Crystal record: SrZrCO (P3m1)

This crystal was modelled from PbSnCO (P3m1; itself made from GaN by substitution) by replacing Pb by Sr, then replacing Sn by Zr.

How was it computed?
VASP relaxed the cell in PBEsol, with PBE PAW potentials (C, O, Sr_sv, Zr_sv), a 520 eV cutoff, Gaussian smearing of 0.1 eV. That geometry also served for SCAN (VASP). A copy was also relaxed with the machine-learned potential MACE-MPA-0.

Computing times, on virtual CPUs of a shared server
Method | k-points | One run
PBEsol (VASP) | 12×12×6 | 72 s on 1 CPU
SCAN (VASP) | 12×12×6 | 4.8 min on 1 CPU
MACE-MPA-0 | n/a | under 1 s on 1 CPU
One run is the wall time to compute the 4-atom cell from scratch, at fixed geometry with those k-points, plus any analysis of its bands, orbitals and charges, which differs between methods.

A machine-learned potential finds that this structure, once disturbed, distorts and gains at least 56 meV per atom. The formation energy's elemental references include diamond-cubic C.

Where are the atoms?
The crystal is trigonal (P3m1). Its primitive cell in POSCAR format:
SrZrCO
1.0
3.7811 0 0
-1.8905 3.2745 0
0 0 6.0101
C O Zr Sr
1 1 1 1
Direct
0.6667 0.3333 0.4274
0 0 0.8391
0 0 0.5031
0.6667 0.3333 0.9804

Sr has 1 C at 2.69 and 3 O at 2.34 Å; Zr has 3 C at 2.23 and 1 O at 2.02 Å.

What does the calculation predict?
Property | Method and value
Band gap (eV) | PBEsol gives 1.54, SCAN gives 1.84
Formation energy (eV/atom) | PBEsol gives −1.450, MACE-MPA-0 gives −1.494
Volume per atom (Å³) | PBEsol gives 18.60, MACE-MPA-0 gives 18.99
Bulk modulus (GPa) | MACE-MPA-0 gives 94
Harmonic-mean electron mass (m_e) | SCAN gives 0.796
Highest TO phonon at Γ (cm⁻¹) | PBEsol gives 566, MACE-MPA-0 gives 494

In PBEsol the gap is nearly direct; the valence edge is mainly C p and Zr d.

What is known of its stability?
At 0 K, PBEsol finds no imaginary vibration at the zone centre.